Relaxed structures: SnC

The crystal structure of SnC was changed from R3m to wurtzite, rocksalt or WC type. The composition was held, and the atoms and the lattice relaxed within each structure's symmetry.

SnC (P63mc), relaxed in r2SCAN (VASP):
{"group": "P6_3mc", "cell": {"a": 3.566, "c": 5.839}, "sites": [["C", "2b", "1/3", "2/3", 0.3758], ["Sn", "2b", "1/3", "2/3", 0.0002]]}

SnC (Fm-3m), relaxed in r2SCAN (VASP):
{"group": "Fm-3m", "cell": {"a": 4.752}, "sites": [["C", "4b", 0, 0, 0.5], ["Sn", "4a", 0, 0, 0]]}

SnC (P-6m2), unstable to distortion according to a learned potential, relaxed in r2SCAN (VASP):
{"group": "P-6m2", "cell": {"a": 3.32, "c": 3.034}, "sites": [["C", "1d", "1/3", "2/3", 0.5], ["Sn", "1a", 0, 0, 0]]}

SnC (P-6m2), unstable to distortion according to a learned potential, relaxed in PBEsol (VASP):
{"group": "P-6m2", "cell": {"a": 3.298, "c": 3.033}, "sites": [["C", "1d", "1/3", "2/3", 0.5], ["Sn", "1a", 0, 0, 0]]}
